Relaxed structures: V3Ge

In V3Ge, every V atom was replaced by Ti, Mo or W. Each began in the structure of V3Ge, and the atoms and the lattice relaxed within its symmetry.

V3Ge (P4/mmm), relaxed in r2SCAN (our DFT code):
{"group": "P4/mmm", "cell": {"a": 3.986, "c": 3.353}, "sites": [["Ge", "1c", 0.5, 0.5, 0], ["V", "1a", 0, 0, 0], ["V", "2e", 0, 0.5, 0.5]]}

V3Ge (P4/mmm), relaxed in PBEsol (our DFT code):
{"group": "P4/mmm", "cell": {"a": 3.989, "c": 3.279}, "sites": [["Ge", "1c", 0.5, 0.5, 0], ["V", "1a", 0, 0, 0], ["V", "2e", 0, 0.5, 0.5]]}

V3Ge (P4/mmm), relaxed in AM05 (Quantum ESPRESSO):
{"group": "P4/mmm", "cell": {"a": 3.985, "c": 3.275}, "sites": [["Ge", "1c", 0.5, 0.5, 0], ["V", "1a", 0, 0, 0], ["V", "2e", 0, 0.5, 0.5]]}

V3Ge (P4/mmm), relaxed in optPBE-vdW (VASP):
{"group": "P4/mmm", "cell": {"a": 4.024, "c": 3.36}, "sites": [["Ge", "1c", 0.5, 0.5, 0], ["V", "1a", 0, 0, 0], ["V", "2e", 0, 0.5, 0.5]]}

V3Ge (P4/mmm), relaxed in r2SCAN+SOC (our DFT code):
{"group": "P4/mmm", "cell": {"a": 3.986, "c": 3.353}, "sites": [["Ge", "1c", 0.5, 0.5, 0], ["V", "1a", 0, 0, 0], ["V", "2e", 0, 0.5, 0.5]]}

V3Ge (P4/mmm), relaxed in HSE06 (our DFT code):
{"group": "P4/mmm", "cell": {"a": 3.946, "c": 3.384}, "sites": [["Ge", "1c", 0.5, 0.5, 0], ["V", "1a", 0, 0, 0], ["V", "2e", 0, 0.5, 0.5]]}

V3Ge (P4/mmm), relaxed in HISS (our DFT code):
{"group": "P4/mmm", "cell": {"a": 3.913, "c": 3.402}, "sites": [["Ge", "1c", 0.5, 0.5, 0], ["V", "1a", 0, 0, 0], ["V", "2e", 0, 0.5, 0.5]]}

Ti3Ge (Pm-3m), relaxed in PBEsol (our DFT code):
{"group": "Pm-3m", "cell": {"a": 3.959}, "sites": [["Ge", "1b", 0.5, 0.5, 0.5], ["Ti", "3d", 0, 0, 0.5]]}

Ti3Ge (Pm-3m), relaxed in AM05 (Quantum ESPRESSO):
{"group": "Pm-3m", "cell": {"a": 3.959}, "sites": [["Ge", "1b", 0.5, 0.5, 0.5], ["Ti", "3d", 0, 0, 0.5]]}

Ti3Ge (started in Pm-3m), relaxed in optPBE-vdW (VASP):
{"group": "P4/mmm", "cell": {"a": 4.015, "c": 4.013}, "sites": [["Ge", "1c", 0.5, 0.5, 0], ["Ti", "1a", 0, 0, 0], ["Ti", "2e", 0, 0.5, 0.5]]}

Ti3Ge (Pm-3m), relaxed in r2SCAN+SOC (our DFT code):
{"group": "Pm-3m", "cell": {"a": 3.996}, "sites": [["Ge", "1b", 0.5, 0.5, 0.5], ["Ti", "3d", 0, 0, 0.5]]}

Ti3Ge (started in Pm-3m), relaxed in HSE06 (our DFT code):
{"group": "P4/mmm", "cell": {"a": 3.991, "c": 3.999}, "sites": [["Ge", "1c", 0.5, 0.5, 0], ["Ti", "1a", 0, 0, 0], ["Ti", "2e", 0, 0.5, 0.5]]}

Mo3Ge (P4/mmm), unstable to distortion according to a learned potential, relaxed in r2SCAN (our DFT code):
{"group": "P4/mmm", "cell": {"a": 4.297, "c": 3.297}, "sites": [["Ge", "1c", 0.5, 0.5, 0], ["Mo", "1a", 0, 0, 0], ["Mo", "2e", 0, 0.5, 0.5]]}

Mo3Ge (P4/mmm), unstable to distortion according to a learned potential, relaxed in PBEsol (our DFT code):
{"group": "P4/mmm", "cell": {"a": 4.295, "c": 3.241}, "sites": [["Ge", "1c", 0.5, 0.5, 0], ["Mo", "1a", 0, 0, 0], ["Mo", "2e", 0, 0.5, 0.5]]}

Mo3Ge (P4/mmm), unstable to distortion according to a learned potential, relaxed in optPBE-vdW (VASP):
{"group": "P4/mmm", "cell": {"a": 4.341, "c": 3.308}, "sites": [["Ge", "1c", 0.5, 0.5, 0], ["Mo", "1a", 0, 0, 0], ["Mo", "2e", 0, 0.5, 0.5]]}

Mo3Ge (P4/mmm), unstable to distortion according to a learned potential, relaxed in r2SCAN+SOC (our DFT code):
{"group": "P4/mmm", "cell": {"a": 4.299, "c": 3.294}, "sites": [["Ge", "1c", 0.5, 0.5, 0], ["Mo", "1a", 0, 0, 0], ["Mo", "2e", 0, 0.5, 0.5]]}

Mo3Ge (P4/mmm), unstable to distortion according to a learned potential, relaxed in HSE06 (our DFT code):
{"group": "P4/mmm", "cell": {"a": 4.25, "c": 3.329}, "sites": [["Ge", "1c", 0.5, 0.5, 0], ["Mo", "1a", 0, 0, 0], ["Mo", "2e", 0, 0.5, 0.5]]}

Mo3Ge (P4/mmm), unstable to distortion according to a learned potential, relaxed in HISS (our DFT code):
{"group": "P4/mmm", "cell": {"a": 4.228, "c": 3.335}, "sites": [["Ge", "1c", 0.5, 0.5, 0], ["Mo", "1a", 0, 0, 0], ["Mo", "2e", 0, 0.5, 0.5]]}

W3Ge (P4/mmm), unstable to distortion according to a learned potential, relaxed in r2SCAN (our DFT code):
{"group": "P4/mmm", "cell": {"a": 4.356, "c": 3.264}, "sites": [["Ge", "1c", 0.5, 0.5, 0], ["W", "1a", 0, 0, 0], ["W", "2e", 0, 0.5, 0.5]]}

W3Ge (P4/mmm), unstable to distortion according to a learned potential, relaxed in PBEsol (our DFT code):
{"group": "P4/mmm", "cell": {"a": 4.352, "c": 3.235}, "sites": [["Ge", "1c", 0.5, 0.5, 0], ["W", "1a", 0, 0, 0], ["W", "2e", 0, 0.5, 0.5]]}

W3Ge (P4/mmm), unstable to distortion according to a learned potential, relaxed in optPBE-vdW (VASP):
{"group": "P4/mmm", "cell": {"a": 4.407, "c": 3.279}, "sites": [["Ge", "1c", 0.5, 0.5, 0], ["W", "1a", 0, 0, 0], ["W", "2e", 0, 0.5, 0.5]]}

W3Ge (P4/mmm), unstable to distortion according to a learned potential, relaxed in r2SCAN+SOC (our DFT code):
{"group": "P4/mmm", "cell": {"a": 4.356, "c": 3.264}, "sites": [["Ge", "1c", 0.5, 0.5, 0], ["W", "1a", 0, 0, 0], ["W", "2e", 0, 0.5, 0.5]]}

W3Ge (P4/mmm), unstable to distortion according to a learned potential, relaxed in HSE06 (our DFT code):
{"group": "P4/mmm", "cell": {"a": 4.345, "c": 3.263}, "sites": [["Ge", "1c", 0.5, 0.5, 0], ["W", "1a", 0, 0, 0], ["W", "2e", 0, 0.5, 0.5]]}

W3Ge (P4/mmm), unstable to distortion according to a learned potential, relaxed in HISS (our DFT code):
{"group": "P4/mmm", "cell": {"a": 4.322, "c": 3.267}, "sites": [["Ge", "1c", 0.5, 0.5, 0], ["W", "1a", 0, 0, 0], ["W", "2e", 0, 0.5, 0.5]]}

W3Ge (P4/mmm), held on the lattice of V3Ge, relaxed in r2SCAN (our DFT code):
{"group": "P4/mmm", "cell": {"a": 3.986, "c": 3.353}, "sites": [["Ge", "1c", 0.5, 0.5, 0], ["W", "1a", 0, 0, 0], ["W", "2e", 0, 0.5, 0.5]]}

W3Ge (P4/mmm), held on the lattice of V3Ge, relaxed in PBEsol (our DFT code):
{"group": "P4/mmm", "cell": {"a": 3.989, "c": 3.279}, "sites": [["Ge", "1c", 0.5, 0.5, 0], ["W", "1a", 0, 0, 0], ["W", "2e", 0, 0.5, 0.5]]}

W3Ge (P4/mmm), held on the lattice of V3Ge, relaxed in optPBE-vdW (VASP):
{"group": "P4/mmm", "cell": {"a": 4.024, "c": 3.36}, "sites": [["Ge", "1c", 0.5, 0.5, 0], ["W", "1a", 0, 0, 0], ["W", "2e", 0, 0.5, 0.5]]}

W3Ge (P4/mmm), held on the lattice of V3Ge, relaxed in r2SCAN+SOC (our DFT code):
{"group": "P4/mmm", "cell": {"a": 3.986, "c": 3.353}, "sites": [["Ge", "1c", 0.5, 0.5, 0], ["W", "1a", 0, 0, 0], ["W", "2e", 0, 0.5, 0.5]]}

W3Ge (P4/mmm), held on the lattice of V3Ge, relaxed in HSE06 (our DFT code):
{"group": "P4/mmm", "cell": {"a": 3.946, "c": 3.384}, "sites": [["Ge", "1c", 0.5, 0.5, 0], ["W", "1a", 0, 0, 0], ["W", "2e", 0, 0.5, 0.5]]}

W3Ge (P4/mmm), held on the lattice of V3Ge, relaxed in HISS (our DFT code):
{"group": "P4/mmm", "cell": {"a": 3.913, "c": 3.402}, "sites": [["Ge", "1c", 0.5, 0.5, 0], ["W", "1a", 0, 0, 0], ["W", "2e", 0, 0.5, 0.5]]}
